Crystal record: Mo2BP (P63/mmc)

This crystal was derived from Ta2BP (P63/mmc) by replacing Ta by Mo.

r2SCAN: meta-GGA DFT (our DFT code), gave the structure
HSE06: hybrid DFT (our DFT code), relaxed for itself

Computing times, on virtual CPUs of a shared AMD EPYC server
Method | k-points | One run
r2SCAN (our DFT code) | 13×13×3 | 30 s on 1 CPU
OFR2 (VASP) | 13×13×3 | not given
revTPSS (VASP) | 13×13×3 | not given
HSE06 (our DFT code) | 11×11×3 | 38 s on 4 CPUs
PBEsol+DMFT (w2dynamics) | 18×18×4 | not given
One run is the wall time to compute the 8-atom cell from scratch, at fixed geometry with those k-points, plus any analysis of its bands, orbitals and charges, which differs between methods. DMFT's k-points and times are for primitive cells, which can have fewer atoms, and one run covers its bands and all the iterations of its loop.

The formation energy's elemental references include orthorhombic P. The resistivity is only the part that phonons cause in a perfect, ordered crystal, by the Boltzmann equation with harmonic phonons and no thermal expansion. In tests, half of 74 compounds measured 1.1 to 2 times r2SCAN's value, or 1.2 to 2.1 times PBEsol's, in part from their defects. A quarter measured more, carbides often several times as much, and a few about a third less than was computed. With a mean free path under about 3 nm a real metal's resistivity begins to saturate. That is left out, and may be why PBEsol puts titanium's and vanadium's about 25% high. Vanadium's is 60% high in r2SCAN, which makes its coupling too strong. The mean over directions is the inverse of the mean conductivity, and is near a polycrystal's value. HSE06 tends to make a metal's bands too wide and its moments too large, so a GGA is often nearer to measurement.

The crystal is hexagonal (P63/mmc). Its primitive cell in POSCAR format:
Mo2BP
1.0
3.2558 0 0
-1.6279 2.8196 0
0 0 11.1956
B P Mo
2 2 4
Direct
0 0 0
0 0 0.5
0.3333 0.6667 0.25
0.6667 0.3333 0.75
0.3333 0.6667 0.6053
0.6667 0.3333 0.3947
0.6667 0.3333 0.1053
0.3333 0.6667 0.8947

Property | Method and value
Formation energy (eV/atom) | r2SCAN gives −0.431, HSE06 gives −0.435
Volume per atom (Å³) | r2SCAN gives 12.85, HSE06 gives 12.57
Resistivity from phonons at 300 K (mean over directions), in μΩ cm | r2SCAN gives 38.1
Bulk modulus (GPa) | HSE06 gives 264

It has no band gap in r2SCAN, and the states at the Fermi level are mainly Mo d. It has none in HSE06 either. Dynamical mean-field theory (PBEsol+DMFT in w2dynamics; U = 3.2 eV and J = 0.53 eV on Mo d; a static U of 2 eV on P p) describes the paramagnet at 600 K. Such results depend on U and J, and some true Mott insulators stay metals. The paramagnet is a Fermi liquid. It has a mass enhancement of 1.1 and no large unscreened d moment.

At 0 K, r2SCAN finds no imaginary vibration in a supercell of 400 atoms, though the machine-learned potential PET-OMAD-S finds it unstable, with imaginary vibration in a supercell of 32 atoms (down to 89i cm⁻¹).